Magnetic moments of ErNi9Al2 (P4/mmm)

The starting structure is that of TaNi9Al2 (P4/mmm), with Ta replaced by Er.

Method
VASP relaxed the atoms and the lattice in PBE, with PBE PAW potentials (Al, Ni_pv, Er_3), a 520 eV cutoff, Gaussian smearing of 0.1 eV and 7×7×3 k-points along the computed cell's own vectors. The spins are collinear and spin–orbit coupling is left out, so no moment has an orbital part. An atom's moment is the part within a sphere round it, so the atoms' moments needn't add up to the cell's. In a test, a search of spin orders like the one below ended with antiparallel spins for three in four known antiferromagnets, and with parallel ones for seven in eight ferromagnets.

Computing times, on virtual CPUs of a shared server
Method | k-points | Work | Runs | Total CPU time
PBE (VASP) | 7×7×3 | 1 cell of 12 atoms, relaxed | 5 | 5 h
A total includes any relaxation, mostly from another method's geometry, and further runs for band edges, spin states, other properties or references, whose cells and meshes can differ.

The 4f electrons of Er are frozen in the core, as in Er³⁺, so no computed moment includes theirs. By Hund's rules the free ion has 9 μB, from spin and orbit together, and a crystal's field can lower that. The PBE formation energy is against the pure elements, each relaxed by the same method, and has no fitted corrections. In a test on known compounds, such values lay typically 0.05 eV per atom from measured enthalpies, and over 0.18 in one case of ten. It doesn't show whether the crystal is stable against other compounds.

Results
Net spin moment of the 12-atom cell, without the 4f electrons of Er: PBE gives 1.65 μB
Formation energy: PBE gives −0.378 eV/atom
Volume: PBE gives 12.11 Å³ per atom

In PBE the state given has parallel spins, and no gap or one of under 0.1 eV. Its spins started with sizes of 1.5 μB on Ni. The crystal was first relaxed from a start with parallel spins, and two other patterns of signs were then tried at that geometry. The first state is the one given. The nearest other had antiparallel spins that cancel, and lay 1 meV per atom of Ni above it. So small a difference leaves the true order open. The relaxation kept the symmetry of the atoms and their starting spins. Any distortions of under 0.02 Å were then averaged out.

Structure
The crystal is tetragonal, P4/mmm (No. 123), with a = 3.683 Å, c = 10.714 Å. These and the sites are of the conventional cell, and the computed one has 12 atoms.

Element | Site | Position | Spin moment in PBE, without the 4f electrons of Er (μB)
Al | 2g | 0, 0, 0.3425 | −0.01
Ni | 1c | 1/2, 1/2, 0 | 0.08
Ni | 2h | 1/2, 1/2, 0.3415 | 0.29
Ni | 4i | 0, 1/2, 0.1869 | 0.19
Ni | 2e | 0, 1/2, 1/2 | 0.24
Er | 1a | 0, 0, 0 | −0.06